CoAl4 (R-3m)

The starting structure is that of Al (Fm-3m), with 1/5 of the Al replaced by Co in one ordered arrangement.

How was it computed?
The geometry is from PBE (VASP, 450 eV cutoff) under symmetry constraints. Values from the machine-learned potential SevenNet-l3i5 follow a separate relaxation.

Computing times, on virtual CPUs of a shared server
Method | k-points | One run
PBE (VASP) | 14×14×14 | 4.4 min on 2 CPUs
SevenNet-l3i5 | n/a | under 1 s on 1 CPU
One run is the wall time to compute the 5-atom cell from scratch, at fixed geometry with those k-points, plus any analysis of its bands, orbitals and charges, which differs between methods.

The density of states is a broadened average over interpolated bands, and can be 20% or more from the value at the Fermi level itself. Bulk CoAl4 was computed with parallel spins. At its relaxed geometry under PBE, the lower of two antiparallel starts ends within 15 meV per magnetic atom, so the true order is left open.

Where are the atoms?
The crystal is trigonal (R-3m). Its primitive cell in POSCAR format:
CoAl4
1.0
1.4044 2.4325 0
-1.4044 2.4325 0
0 -1.6217 10.8415
Al Co
4 1
Direct
0.7967 0.7967 0.3902
0.3899 0.3899 0.1698
0.6101 0.6101 0.8302
0.2033 0.2033 0.6098
0 0 0

What does the calculation predict?
Property | Method and value
Formation energy (eV/atom) | PBE gives −0.130, SevenNet-l3i5 gives −0.141
Spin moment per atom (μB) | PBE gives 0.12
Volume per atom (Å³) | PBE gives 14.81, SevenNet-l3i5 gives 14.98
Bulk modulus (GPa) | SevenNet-l3i5 gives 98
Density of states at E_F (states/eV per atom) | PBE gives 0.52

It has no band gap in PBE.

What is known of its stability?
At 0 K, SevenNet-l3i5 finds no imaginary vibration in a supercell of 80 atoms.